Relaxed structures from a DFT study of interstitial Mo in PbTiO3 (P4mm)

They can include metastable forms and reference structures, such as a clean host or a free molecule. Learned potentials proposed many of the starting structures, and made any amorphous part.

A periodic cell (MoO36Pb12Ti12, charge +4), relaxed in r2SCAN:
61
Lattice="7.6846 -3.8423 4.4826 3.8423 7.6846 -4.4826 -3.8423 7.6846 4.4826" pbc="T T T"
O 3.952 5.812 -3.022
O 5.535 7.612 -2.48
Ti 5.86 5.645 -2.329
Mo 3.534 7.4 -2.046
O 2.281 6.182 -0.981
O 1.878 1.888 -0.662
O 5.681 5.587 -0.557
O 1.864 9.547 -0.646
Pb 7.494 3.88 0.022
Pb 0.101 7.665 0.047
Pb 0.083 11.421 -0.027
Pb 3.779 3.859 0.137
Pb 7.614 7.761 0.089
Pb 3.877 11.471 0.122
Pb 3.903 7.741 0.609
O 9.643 3.951 1.418
O 5.755 0.012 1.632
O 7.634 1.94 1.684
Ti 9.526 1.866 1.713
O 5.671 3.819 1.735
O 7.633 5.737 1.687
O 0.055 5.794 1.651
O 0.023 9.542 1.663
O 1.892 11.476 1.676
O 3.746 1.825 1.78
O 1.826 3.806 1.827
O 3.8 5.759 1.818
O 1.96 7.673 1.821
O -0.047 1.684 1.874
O 5.747 7.665 1.85
O 3.848 9.613 1.856
Ti 5.714 1.898 2.144
Ti 9.501 5.875 2.064
Ti 5.754 5.681 2.24
Ti 1.853 9.605 2.228
Ti 1.913 1.937 2.307
Ti 1.869 5.701 2.289
Ti 5.814 9.646 2.27
O 5.918 -1.78 3.879
O 5.761 1.831 3.911
O -1.8 5.754 3.89
O 1.826 5.733 4.048
O 5.819 5.684 3.995
O 5.79 9.605 4.049
O 1.78 9.68 3.986
O 1.97 1.97 4.073
Pb 7.624 0.036 4.479
Pb 3.756 7.616 4.538
Pb 3.868 3.803 4.591
Pb -0.028 7.709 4.564
O 5.845 0.003 6.139
O 5.812 7.666 6.127
O 5.719 3.816 6.213
O 3.846 5.755 6.151
O 3.856 1.864 6.294
O -0.005 5.781 6.262
O 1.955 3.841 6.351
Ti 5.808 5.778 6.519
Ti 5.838 1.929 6.62
Ti 1.925 5.82 6.595
Pb 3.934 4.034 8.336

A periodic cell (MoO36Pb12Ti12, charge +4, atomic moments summing to 1.8 μB), relaxed in r2SCAN:
61
Lattice="7.6846 -3.8423 4.4826 3.8423 7.6846 -4.4826 -3.8423 7.6846 4.4826" pbc="T T T"
O 3.941 5.833 -3.049
Ti 5.818 5.643 -2.361
Mo 3.601 7.509 -2.081
O 2.34 6.255 -1.103
O 1.9 1.879 -0.667
O 1.911 9.471 -0.718
O 5.645 5.606 -0.594
Pb 7.492 3.901 -0.008
Pb 0.108 7.661 0.048
Pb 0.106 11.426 -0.031
Pb 3.792 3.884 0.121
Pb 7.602 7.769 0.096
Pb 3.878 11.459 0.146
Pb 3.898 7.716 0.651
O 9.669 3.943 1.339
O 5.753 0.016 1.635
Ti 9.473 1.812 1.658
O 7.645 1.934 1.696
O 5.697 3.824 1.727
O 7.625 5.728 1.665
O 0.053 5.774 1.655
O 0.03 9.553 1.651
O 1.889 11.467 1.671
O 0.001 1.758 1.814
O 3.761 1.856 1.777
O 1.844 3.831 1.816
O 3.799 5.742 1.884
O 1.938 7.665 1.882
O 5.782 7.663 1.918
O 3.843 9.625 1.921
O 1.737 -0.021 1.98
Ti 9.49 5.844 2.003
Ti 5.69 1.908 2.14
Ti 1.933 1.982 2.3
Ti 1.859 5.703 2.323
Ti 5.755 5.682 2.271
Ti 1.853 9.6 2.263
Ti 5.796 9.622 2.297
O 5.889 -1.765 3.889
O 5.749 1.84 3.905
O -1.792 5.735 3.894
O 5.835 5.662 4.023
O 1.758 9.691 4.015
O 1.96 1.981 4.074
O 1.824 5.719 4.085
O 5.785 9.584 4.084
Pb 7.619 0.014 4.487
Pb 3.711 7.552 4.521
Pb 3.86 3.785 4.616
Pb -0.064 7.714 4.574
O 5.82 -0.002 6.123
O 5.808 7.67 6.141
O 5.739 3.807 6.215
O 3.846 5.761 6.16
O 3.853 1.884 6.308
O -0.019 5.774 6.267
O 1.952 3.837 6.377
Ti 5.814 5.742 6.521
Ti 5.843 1.911 6.622
Ti 1.905 5.818 6.604
Pb 3.9 3.985 8.361

A periodic cell (MoO36Pb12Ti12, charge +2), relaxed in r2SCAN:
61
Lattice="7.6846 -3.8423 4.4826 3.8423 7.6846 -4.4826 -3.8423 7.6846 4.4826" pbc="T T T"
O 3.807 5.762 -2.843
Ti 5.839 5.778 -2.664
O 2.132 7.706 -2.451
Mo 4.253 7.685 -1.971
O 5.572 6.234 -0.907
O 1.95 2.078 -0.519
O 1.896 5.64 -0.491
O 1.905 9.766 -0.506
Pb 7.693 3.835 0.087
Pb 3.866 3.969 0.092
Pb 7.6 7.672 0.069
Pb 3.894 11.401 0.06
Pb 0.031 11.48 0.083
Pb 0.028 7.65 0.212
Pb 3.723 7.655 0.614
O 2.007 0.01 1.196
O -0.038 1.895 1.574
O 5.859 0.027 1.681
O 3.92 1.928 1.67
O 7.748 2.026 1.68
O 5.78 3.906 1.706
O 7.71 5.746 1.728
O 1.943 11.526 1.743
Ti 2.006 1.933 1.828
O 1.938 3.848 1.766
O 0.009 5.729 1.789
O 5.756 7.663 1.812
O 0.019 9.628 1.79
O 3.852 9.606 1.835
O 3.858 5.749 1.885
O 1.864 7.685 1.984
Ti 5.799 1.966 2.124
Ti 9.625 1.91 2.218
Ti 9.605 5.822 2.21
Ti 5.801 9.623 2.238
Ti 1.9 5.683 2.295
Ti 5.827 5.729 2.293
Ti 1.908 9.687 2.265
O 1.693 1.465 3.571
O 5.771 -2.009 3.82
O 5.834 1.965 3.89
O -1.909 5.589 3.983
O 5.851 5.671 4.047
O 1.96 9.728 4.025
O 5.791 9.767 3.987
O 1.932 5.689 4.053
Pb 0.208 7.712 4.427
Pb 7.63 0.08 4.518
Pb 3.944 3.827 4.632
Pb 3.902 7.694 4.651
O 0.064 5.776 6.107
O 5.778 0.006 6.162
O 3.846 1.879 6.219
O 1.955 3.783 6.15
O 3.889 5.716 6.18
O 5.743 7.687 6.196
O 5.784 3.818 6.298
Ti 1.924 5.768 6.533
Ti 5.784 1.864 6.697
Ti 5.807 5.81 6.67
Pb 3.793 3.954 8.567

A periodic cell (MoO36Pb12Ti12, charge +2, atomic moments summing to 1.8 μB), relaxed in r2SCAN:
61
Lattice="7.6846 -3.8423 4.4826 3.8423 7.6846 -4.4826 -3.8423 7.6846 4.4826" pbc="T T T"
O 3.838 5.598 -2.629
Mo 3.843 7.648 -2.392
Ti 5.804 5.687 -2.319
O 1.869 1.917 -0.634
O 1.819 5.68 -0.561
O 5.856 5.68 -0.552
O 1.846 9.669 -0.534
Pb 0.018 11.534 0.047
Pb 0.008 3.872 0.055
Pb 3.853 3.882 0.104
Pb 7.64 3.859 0.053
Pb 0.013 7.66 0.104
Pb 7.678 7.687 0.084
Pb 3.846 11.496 0.088
Pb 3.837 7.655 0.43
O 5.76 0.018 1.643
O 1.934 0.013 1.74
O 3.847 1.928 1.693
O 7.66 1.911 1.658
O 1.943 3.873 1.738
O 5.761 3.85 1.716
O 0.01 5.753 1.734
O 7.683 5.766 1.699
O 5.774 7.669 1.733
O 0.011 9.608 1.71
O 3.846 9.575 1.732
O 1.968 11.495 1.682
O 0.009 2.013 1.829
O 9.577 3.851 1.774
O 3.848 5.769 1.774
O 1.917 7.677 1.76
Ti 5.775 1.928 2.137
Ti 5.775 9.606 2.135
Ti 9.545 1.848 2.157
Ti 1.988 2.019 2.202
Ti 5.806 5.725 2.201
Ti 1.893 5.752 2.22
Ti 9.556 5.846 2.192
Ti 1.894 9.634 2.169
O 5.804 -1.947 3.824
O 5.804 1.897 3.905
O -1.965 5.783 3.902
O 1.901 9.653 3.931
O 5.839 9.664 3.897
O 1.998 1.953 3.96
O 5.827 5.739 3.961
O 1.895 5.766 3.982
Pb 3.871 3.834 4.515
Pb 0.009 7.726 4.527
Pb 3.827 7.699 4.562
O -0.003 5.766 6.128
O 5.709 7.664 6.12
O 5.731 0.018 6.17
O 3.851 1.94 6.183
O 1.933 3.834 6.181
O 5.748 3.835 6.192
O 3.836 5.713 6.158
Ti 1.875 5.813 6.53
Ti 5.793 1.903 6.622
Ti 5.802 5.803 6.556
Pb 3.822 3.956 8.139

A periodic cell (MoO36Pb12Ti12, charge +2, atomic moments summing to 3.6 μB), relaxed in r2SCAN:
61
Lattice="7.6846 -3.8423 4.4826 3.8423 7.6846 -4.4826 -3.8423 7.6846 4.4826" pbc="T T T"
O 3.841 5.648 -2.636
Mo 3.844 7.675 -2.546
Ti 5.851 5.672 -2.285
O 1.877 1.909 -0.633
O 1.816 5.661 -0.524
O 5.87 5.661 -0.529
O 1.827 9.687 -0.497
Pb 0.005 3.827 0.087
Pb 7.689 3.845 0.087
Pb 3.869 3.864 0.108
Pb 0.011 7.669 0.102
Pb 7.676 7.682 0.083
Pb 3.846 11.501 0.073
Pb 0.005 11.573 0.063
Pb 3.829 7.651 0.34
O 5.746 0.019 1.65
O 3.859 1.948 1.7
O 7.664 1.887 1.684
O 5.778 3.844 1.736
O 1.945 3.858 1.745
O 0.008 5.746 1.731
O 3.847 5.763 1.745
O 7.674 5.781 1.713
O 1.918 7.677 1.733
O 5.765 7.671 1.703
O 0.007 9.615 1.711
O 3.839 9.587 1.691
O 1.954 11.512 1.694
O 2.028 0.005 1.828
O 0.002 2.018 1.851
O 9.501 3.846 1.85
Ti 5.762 9.598 2.095
Ti 9.509 1.837 2.205
Ti 5.771 1.925 2.158
Ti 2.012 2.006 2.23
Ti 5.786 5.735 2.191
Ti 1.898 5.753 2.198
Ti 9.516 5.846 2.234
Ti 1.899 9.622 2.153
O 5.802 -1.952 3.822
O 5.796 1.893 3.921
O -1.962 5.792 3.888
O 1.92 9.635 3.913
O 5.816 9.656 3.86
O 2.01 1.975 3.987
O 1.912 5.776 3.96
O 5.808 5.765 3.952
Pb 3.871 3.849 4.507
Pb -0.029 7.723 4.546
Pb 3.811 7.699 4.544
O 0.003 5.742 6.131
O 3.841 5.742 6.149
O 5.727 7.683 6.142
O 5.731 0.007 6.186
O 3.854 1.936 6.173
O 1.938 3.843 6.16
O 5.752 3.842 6.186
Ti 1.891 5.815 6.531
Ti 5.796 1.901 6.607
Ti 5.806 5.804 6.56
Pb 3.818 3.914 8.069

A periodic cell (MoO36Pb12Ti12, charge +6), relaxed in r2SCAN:
61
Lattice="7.6846 -3.8423 4.4826 3.8423 7.6846 -4.4826 -3.8423 7.6846 4.4826" pbc="T T T"
O 3.932 5.927 -3.121
O 3.824 9.357 -2.453
Ti 5.892 5.618 -2.427
O 5.527 7.65 -2.377
Mo 3.607 7.446 -2.118
O 2.445 6.301 -1.144
O 5.639 5.558 -0.67
O 1.797 9.54 -0.698
O 1.906 1.876 -0.647
Pb 0.102 11.371 -0.087
Pb 7.456 3.915 -0.042
Pb 0.076 7.684 0.034
Pb 3.801 3.884 0.075
Pb 7.619 7.794 0.077
Pb 3.922 11.471 0.102
Pb 3.928 7.768 0.598
O 9.751 3.937 1.359
O 5.786 0.026 1.633
Ti 9.421 1.777 1.552
O 7.627 5.728 1.639
O 0.026 9.542 1.646
O 1.885 11.473 1.616
O 7.649 1.967 1.736
O 5.672 3.822 1.703
O 0.058 5.811 1.678
O 3.759 1.82 1.778
O 1.837 3.83 1.822
O 3.807 5.779 1.774
O 1.983 7.683 1.788
O 5.756 7.675 1.844
O 3.862 9.637 1.828
Ti 9.473 5.888 2.024
Ti 5.682 1.911 2.139
Ti 5.749 5.676 2.222
Ti -1.821 5.766 2.192
Ti 1.859 9.607 2.206
Ti 1.967 2.013 2.32
Ti 1.874 5.716 2.275
Ti 5.82 9.651 2.273
O 5.931 -1.735 3.928
O 5.742 1.842 3.905
O 5.826 5.675 3.98
O -1.766 5.783 3.954
O 1.877 5.758 4.04
O 1.794 9.682 3.966
O 2.03 2.023 4.091
O 5.734 9.58 4.083
Pb 7.587 0.083 4.44
Pb 3.681 7.506 4.449
Pb 0.003 7.741 4.522
Pb 3.896 3.798 4.598
O 5.859 0.013 6.168
O 5.727 3.813 6.248
O 3.866 5.771 6.176
O 5.841 7.686 6.179
O 0.023 5.79 6.282
O 3.863 1.874 6.375
O 1.972 3.851 6.407
Ti 5.824 5.756 6.543
Ti 1.943 5.847 6.638
Pb 3.937 4.001 8.229

A periodic cell (MoO36Pb12Ti12, charge +3, atomic moments summing to 0.9 μB), relaxed in r2SCAN:
61
Lattice="7.6846 -3.8423 4.4826 3.8423 7.6846 -4.4826 -3.8423 7.6846 4.4826" pbc="T T T"
O 3.808 5.805 -2.839
O 2.179 7.702 -2.422
Ti 1.941 5.748 -2.253
Mo 4.249 7.677 -1.942
O 5.566 6.254 -0.944
O 1.956 2.077 -0.508
O 1.887 5.629 -0.478
O 1.896 9.777 -0.489
Pb 3.912 11.379 0.041
Pb 7.688 3.832 0.075
Pb 3.886 3.994 0.07
Pb 7.605 7.669 0.075
Pb 0.024 11.476 0.071
Pb 0.019 7.645 0.206
Pb 3.708 7.647 0.635
O 1.934 0.011 1.204
O -0.033 1.841 1.576
O 5.859 0.035 1.678
O 3.911 1.915 1.664
O 7.754 2.042 1.689
O 5.767 3.904 1.701
O 7.72 5.732 1.742
Ti 2.03 1.959 1.796
O 1.932 3.837 1.783
O 0.012 5.734 1.801
O 5.75 7.653 1.814
O 0.025 9.621 1.796
O 3.848 9.6 1.818
O 1.941 11.538 1.76
Ti 2.011 13.442 1.78
O 3.852 5.748 1.877
O 1.884 7.682 1.971
Ti 5.809 1.97 2.122
Ti -1.897 5.701 2.232
Ti 9.608 5.823 2.226
Ti 5.798 9.614 2.238
Ti -1.864 9.658 2.194
Ti 1.895 5.685 2.301
Ti 5.836 5.723 2.298
Ti 1.905 9.689 2.261
O 1.684 1.437 3.532
O 5.764 -1.999 3.807
O 5.837 1.967 3.889
O -1.901 5.579 4.001
O 1.965 9.72 4.02
O 5.777 9.763 3.984
O 1.937 5.699 4.059
O 5.847 5.668 4.055
Pb 0.202 7.721 4.423
Pb 7.622 0.091 4.513
Pb 3.957 3.827 4.633
Pb 3.911 7.703 4.652
O 0.052 5.791 6.096
O 5.788 -0.001 6.176
O 3.848 1.878 6.244
O 1.958 3.785 6.169
O 3.89 5.703 6.215
O 5.75 7.689 6.203
O 5.773 3.816 6.332
Ti 1.921 5.785 6.518
Pb 3.766 3.997 8.452

A periodic cell (MoO36Pb12Ti12, charge +5, atomic moments summing to 0.9 μB), relaxed in r2SCAN:
61
Lattice="7.6846 -3.8423 4.4826 3.8423 7.6846 -4.4826 -3.8423 7.6846 4.4826" pbc="T T T"
O 3.95 5.883 -3.048
Ti 5.866 5.633 -2.354
O 5.549 7.634 -2.432
Mo 3.59 7.449 -2.06
O 2.343 6.229 -1.087
O 1.889 1.875 -0.656
O 1.848 9.538 -0.668
O 5.667 5.576 -0.587
Pb 7.478 3.897 0.003
Pb 0.098 7.667 0.036
Pb 0.099 11.405 -0.045
Pb 3.783 3.872 0.104
Pb 7.607 7.772 0.091
Pb 3.888 11.469 0.123
Pb 3.9 7.739 0.625
O 9.707 3.944 1.4
O 5.764 0.015 1.637
Ti 9.449 1.796 1.647
O 7.639 1.942 1.714
O 5.673 3.814 1.728
O 7.627 5.726 1.676
O 0.052 5.795 1.656
O 0.02 9.54 1.657
O 1.88 11.475 1.664
O 3.75 1.826 1.78
O 1.832 3.818 1.821
O 3.797 5.763 1.813
O 1.963 7.671 1.819
O -0.027 1.697 1.924
O 5.744 7.665 1.862
O 3.849 9.617 1.86
Ti 9.486 5.874 2.046
Ti 5.678 1.9 2.146
Ti 5.748 5.671 2.243
Ti -1.84 5.76 2.154
Ti 1.849 9.604 2.231
Ti 1.936 1.977 2.318
Ti 1.859 5.701 2.289
Ti 5.811 9.642 2.295
O 5.913 -1.765 3.908
O 5.739 1.831 3.911
O -1.786 5.75 3.908
O 5.814 5.674 3.998
O 1.778 9.677 3.987
O 1.991 1.998 4.085
O 1.842 5.74 4.052
O 5.772 9.595 4.091
Pb 7.604 0.042 4.464
Pb 3.699 7.539 4.491
Pb 3.87 3.791 4.601
Pb -0.031 7.71 4.553
O 5.843 0.001 6.147
O 5.718 3.809 6.228
O 3.849 5.76 6.164
O 5.818 7.671 6.151
O 3.849 1.864 6.338
O 0.001 5.78 6.279
O 1.956 3.839 6.394
Ti 5.812 5.746 6.531
Ti 1.926 5.827 6.622
Pb 3.923 4 8.306

A periodic cell (MoO36Pb12Ti12, charge +6), relaxed in r2SCAN:
61
Lattice="7.6846 -3.8423 4.4826 3.8423 7.6846 -4.4826 -3.8423 7.6846 4.4826" pbc="T T T"
Pb 3.907 7.654 -4.361
O 3.898 5.765 -2.722
Ti 2.037 5.721 -2.193
Ti 5.731 5.689 -2.154
O 1.879 9.642 -0.603
O 1.727 1.886 -0.549
O 2.121 5.707 -0.406
O 5.745 5.685 -0.394
Pb 7.605 7.536 -0.005
Pb 3.901 7.811 -0.016
Pb 4.04 3.669 0.08
Pb 7.797 3.751 0.142
O 0.038 5.936 1.215
O 5.848 7.719 1.616
O 1.732 7.751 1.603
O 0.025 1.875 1.736
O 1.902 3.809 1.709
Ti 2.067 5.638 1.712
O 7.736 5.745 1.67
O 3.842 9.534 1.696
O 3.876 1.95 1.847
O 5.84 3.813 1.849
O 3.882 5.803 1.815
O 1.868 11.506 1.783
O 1.957 -0.019 1.885
O 5.765 -0.033 1.871
O 7.756 1.819 1.934
O 9.613 3.77 1.857
Ti 5.809 5.837 2.087
Ti 9.655 5.752 2.114
Ti 5.748 9.624 2.073
Ti 1.873 1.936 2.236
Ti 2.057 9.692 2.228
Ti 5.847 1.939 2.293
O 0.034 9.293 2.34
Mo 0.013 7.38 2.461
O 1.367 6.096 3.408
O -1.352 6.176 3.355
Pb 7.722 4.017 3.827
O 5.783 9.53 3.848
O 5.967 5.908 3.865
O 5.886 -2.065 4.018
O 1.872 2.006 3.993
O 2.167 9.63 4.004
O 5.695 1.977 4.073
Pb 7.721 -0.204 4.426
Pb 7.565 7.771 4.439
Pb 3.737 3.875 4.459
Pb -0.047 3.993 4.489
Pb 3.841 7.766 4.588
Pb 0.023 7.734 5.16
O 6.03 3.937 5.991
O 5.802 -0.004 6.146
Ti 5.671 1.817 6.125
O 1.859 3.876 6.105
O 3.854 2.056 6.152
O 3.831 5.709 6.169
O 5.916 7.637 6.218
O -0.021 5.764 6.299
Ti 1.951 5.67 6.745
Ti 5.675 5.817 6.658

A periodic cell (MoO36Pb12Ti12, charge +5, atomic moments summing to 0.9 μB), relaxed in r2SCAN:
61
Lattice="7.6846 -3.8423 4.4826 3.8423 7.6846 -4.4826 -3.8423 7.6846 4.4826" pbc="T T T"
O 3.92 5.732 -2.846
Ti 5.834 5.818 -2.388
O 1.696 2.468 -1.059
O 1.649 5.218 -1.074
O 5.856 5.813 -0.621
O 1.962 9.568 -0.463
Pb 0.241 11.555 -0.102
Pb 0.097 0.196 -0.028
Pb 3.74 3.84 0.003
Pb 7.576 3.94 -0.012
Pb 0.141 7.494 -0.042
Pb 3.984 7.676 0.116
Pb 3.928 11.531 0.107
Pb 7.703 7.639 0.178
Pb -0.107 3.799 0.613
O 7.629 1.761 1.568
O 0.065 9.657 1.584
O 1.919 0.056 1.65
O 3.867 1.884 1.709
Ti 9.784 2.015 1.687
O 5.822 3.841 1.688
O 0.016 5.765 1.735
O 1.971 7.63 1.663
O 3.918 9.554 1.736
O 2.045 11.57 1.652
O 0.012 1.898 1.79
O 1.905 3.808 1.764
O 9.596 3.831 1.792
O 3.861 5.714 1.776
O 7.7 5.748 1.799
O 5.766 7.658 1.873
Ti 1.958 9.644 2.014
O 6.067 0.03 2.184
Ti 5.695 2.022 2.215
Ti 5.799 5.701 2.241
Ti 1.964 5.77 2.217
Ti 5.841 9.653 2.209
Ti 1.984 1.867 2.262
Ti 9.581 5.693 2.26
Mo 8.034 0.036 2.458
Pb 3.777 7.804 3.819
O 1.924 9.542 3.781
O 5.733 -2.079 3.982
O 2.009 1.823 4.022
O 5.716 2.134 3.98
O 5.789 5.576 4.021
O -1.849 5.849 3.974
O 1.915 5.922 3.968
O 5.808 9.751 4.004
Pb 3.842 3.772 4.521
Pb 0.002 7.658 4.472
O 5.662 7.685 5.669
O 3.812 5.94 6.111
O 1.952 3.853 6.209
Ti 5.928 5.69 6.184
O 0.085 5.914 6.16
O 3.872 1.919 6.271
O 5.764 3.856 6.265
O 5.756 -0.007 6.375
Ti 5.757 1.976 6.697
Ti 1.899 5.719 6.7

A periodic cell (MoO36Pb12Ti12, charge +4, atomic moments summing to 1.8 μB), relaxed in r2SCAN:
61
Lattice="7.6846 -3.8423 4.4826 3.8423 7.6846 -4.4826 -3.8423 7.6846 4.4826" pbc="T T T"
O 3.905 5.775 -2.886
Ti 5.7 5.721 -2.177
O 2.012 5.795 -0.67
O 2.019 9.543 -0.723
O 5.614 5.719 -0.415
Pb 0.098 3.845 -0.014
Pb 0.039 11.523 0.002
Pb 7.676 3.826 0.126
Pb 7.568 7.534 0.1
Pb 3.818 7.677 0.11
Pb 3.796 11.527 0.122
Pb 3.863 3.808 0.18
O 0.091 5.853 1.521
O 0.09 9.48 1.518
O 0.077 1.854 1.558
O 1.893 3.793 1.734
O 9.59 3.816 1.663
O 5.737 7.675 1.688
O 1.947 -0.028 1.843
O 7.677 1.923 1.766
O 3.78 5.804 1.824
O 7.665 5.754 1.752
O 3.746 9.516 1.812
O 1.867 11.537 1.785
O 5.814 -0.038 1.897
O 3.83 1.895 1.912
O 5.724 3.856 1.92
Ti 9.691 1.922 2.049
Ti 9.702 5.73 1.988
Ti 1.921 5.67 2.24
Ti 5.718 5.807 2.216
O 1.663 7.674 2.182
Ti 5.696 9.57 2.186
Ti 1.856 1.91 2.267
Ti 5.792 1.94 2.281
Ti 1.919 9.684 2.293
Mo -0.354 7.663 2.506
O -1.609 6.234 3.405
O -1.608 9.11 3.427
Pb 7.876 3.918 3.927
O 5.741 9.519 3.947
O 5.802 -1.991 4.028
O 5.832 1.806 4.048
O 1.726 1.96 4.023
O 1.833 5.554 4.004
O 5.791 5.939 3.997
O 1.888 9.732 4.073
Pb 3.614 3.823 4.472
Pb -3.675 7.646 4.451
Pb 3.712 7.811 4.545
Pb 0.093 7.66 5.134
O 5.857 3.844 5.676
O 5.844 -0.028 6.097
O 5.806 7.682 6.132
Ti 5.657 1.82 6.17
O 3.802 1.895 6.172
O 1.849 3.79 6.245
O 3.808 5.681 6.186
Ti 5.66 5.829 6.198
O -0.031 5.74 6.401
Ti 1.923 5.665 6.76

A periodic cell (MoO36Pb12Ti12, charge +4), relaxed in r2SCAN:
61
Lattice="7.6846 -3.8423 4.4826 3.8423 7.6846 -4.4826 -3.8423 7.6846 4.4826" pbc="T T T"
O 3.907 5.791 -2.902
Ti 5.703 5.717 -2.197
O 2.012 5.816 -0.686
O 2.008 9.559 -0.728
O 5.61 5.736 -0.436
Pb 0.071 3.846 -0.023
Pb 0.033 11.529 -0.003
Pb 7.674 3.843 0.111
Pb 7.594 7.583 0.105
Pb 3.829 7.678 0.114
Pb 3.864 3.831 0.178
Pb 3.775 11.493 0.17
O 0.133 5.854 1.514
O 0.051 9.409 1.545
O 0.078 1.852 1.555
O 1.896 3.789 1.744
O 9.563 3.834 1.669
O 5.731 7.679 1.686
O 1.96 -0.021 1.805
O 7.682 1.912 1.756
O 3.787 5.806 1.831
O 7.667 5.773 1.752
O 3.719 9.498 1.837
O 1.838 11.514 1.806
O 5.79 -0.035 1.852
O 3.833 1.899 1.875
O 5.739 3.865 1.917
Ti 9.697 1.935 2.034
Ti 9.705 5.769 1.974
Ti 5.725 5.817 2.213
O 1.646 7.628 2.195
Ti 5.697 9.562 2.2
Ti 1.858 1.906 2.259
Ti 5.804 1.957 2.253
Ti 1.951 5.652 2.278
Ti 1.873 9.637 2.328
Mo -0.379 7.539 2.465
O -1.627 9.062 3.446
O -1.617 6.212 3.488
Pb 7.911 3.952 3.834
O 5.795 -1.967 4.009
O 5.852 1.824 4.019
O 1.731 1.947 4.018
O 5.789 5.944 3.993
O 5.736 9.508 3.965
O 1.864 5.538 4.05
O 1.89 9.732 4.102
Pb -3.658 7.657 4.436
Pb 3.602 3.804 4.494
Pb 3.731 7.803 4.549
Pb 0.095 7.69 5.104
O 5.827 3.858 5.694
O 5.871 -0.007 6.089
O 3.796 1.901 6.192
Ti 5.69 1.886 6.195
O 3.81 5.688 6.195
Ti 5.675 5.832 6.23
O 5.833 7.677 6.159
O 1.832 3.784 6.271
O -0.035 5.747 6.359
Ti 1.92 5.667 6.735

A periodic cell (MoO36Pb12Ti12, charge +6), relaxed in r2SCAN:
61
Lattice="7.6846 -3.8423 4.4826 3.8423 7.6846 -4.4826 -3.8423 7.6846 4.4826" pbc="T T T"
O 3.905 5.791 -2.896
Ti 5.687 5.724 -2.184
O 2.016 5.806 -0.658
O 2.029 9.542 -0.72
O 5.613 5.735 -0.42
Pb 0.072 3.792 -0.072
Pb 7.695 3.84 0.123
Pb 7.536 7.501 0.06
Pb 3.846 7.68 0.083
Pb 3.789 11.506 0.113
Pb 3.881 3.836 0.175
O 0.079 1.84 1.53
O 0.094 5.998 1.513
O 0.095 9.361 1.57
O 1.844 3.806 1.72
O 9.575 3.816 1.679
O 5.744 7.672 1.7
O 1.952 -0.024 1.822
O 7.668 1.912 1.798
O 7.667 5.771 1.769
O 1.826 11.528 1.792
O 5.779 -0.032 1.859
O 3.819 1.914 1.876
O 3.781 5.828 1.866
O 3.734 9.479 1.85
O 5.723 3.868 1.964
Ti 9.713 5.733 1.993
Ti 9.703 1.916 2.058
Ti 5.733 5.817 2.246
Ti 5.684 9.556 2.209
Ti 1.845 1.91 2.256
Ti 5.79 1.961 2.276
Ti 1.964 5.631 2.251
Ti 1.948 9.726 2.327
O 1.603 7.67 2.411
Mo -0.312 7.648 2.455
O -1.527 6.305 3.339
O -1.571 9.02 3.37
Pb 7.902 3.899 3.784
O 5.789 -1.972 4.013
O 1.716 1.966 4.014
O 1.832 5.493 4.008
O 5.81 5.944 4.042
O 5.738 9.496 3.971
O 5.825 1.806 4.061
O 1.902 9.786 4.102
Pb -3.685 7.648 4.425
Pb 7.694 7.716 4.448
Pb 3.579 3.79 4.475
Pb 3.688 7.839 4.539
Pb 0.07 7.677 5.153
O 5.934 3.844 5.665
O 5.901 -0.012 6.123
Ti 5.629 1.798 6.103
O 3.807 1.894 6.212
O 3.801 5.684 6.202
Ti 5.63 5.839 6.154
O 5.848 7.663 6.187
O 1.835 3.774 6.272
O -0.049 5.74 6.356
Ti 1.899 5.649 6.741

A periodic cell (MoO36Pb12Ti12, charge +3, atomic moments summing to 0.9 μB), relaxed in r2SCAN:
61
Lattice="7.6846 -3.8423 4.4826 3.8423 7.6846 -4.4826 -3.8423 7.6846 4.4826" pbc="T T T"
O 3.908 5.777 -2.881
Ti 5.709 5.719 -2.175
O 1.998 5.805 -0.682
O 2.005 9.542 -0.735
O 5.613 5.727 -0.413
Pb 0.085 3.844 -0.008
Pb 0.04 11.521 0.009
Pb 7.676 3.827 0.11
Pb 7.597 7.576 0.115
Pb 3.81 7.682 0.13
Pb 3.838 3.822 0.195
Pb 3.775 11.514 0.158
O 0.09 5.809 1.514
O 0.093 9.514 1.51
O 0.076 1.855 1.56
O 9.583 3.819 1.658
O 7.668 5.756 1.734
O 5.733 7.678 1.681
O 1.95 -0.027 1.827
O 7.685 1.925 1.75
O 1.902 3.791 1.753
O 3.77 5.795 1.825
O 3.744 9.525 1.82
O 1.877 11.537 1.807
O 5.818 -0.039 1.881
O 3.831 1.891 1.9
O 5.732 3.857 1.901
Ti 9.69 1.912 2.037
Ti 9.696 5.747 1.973
O 1.688 7.673 2.126
Ti 5.708 5.806 2.194
Ti 5.707 9.57 2.185
Ti 1.859 1.913 2.263
Ti 5.792 1.935 2.253
Ti 1.881 5.698 2.271
Ti 1.89 9.653 2.325
Mo -0.374 7.658 2.491
O -1.631 6.217 3.464
O -1.62 9.118 3.483
Pb 7.886 3.914 3.896
O 5.75 9.515 3.949
O 5.811 -1.982 4.02
O 5.843 1.808 4.014
O 1.727 1.948 4.021
O 1.839 5.56 4.04
O 5.799 5.939 3.968
O 1.89 9.726 4.108
Pb 3.609 3.824 4.468
Pb -3.663 7.642 4.46
Pb 3.754 7.773 4.569
Pb 0.096 7.652 5.105
O 5.783 3.843 5.667
O 5.843 -0.018 6.083
O 5.811 7.673 6.126
O 3.798 1.893 6.167
Ti 5.695 1.877 6.197
O 1.846 3.789 6.247
O 3.813 5.682 6.186
Ti 5.703 5.779 6.228
O -0.026 5.743 6.397
Ti 1.942 5.67 6.747
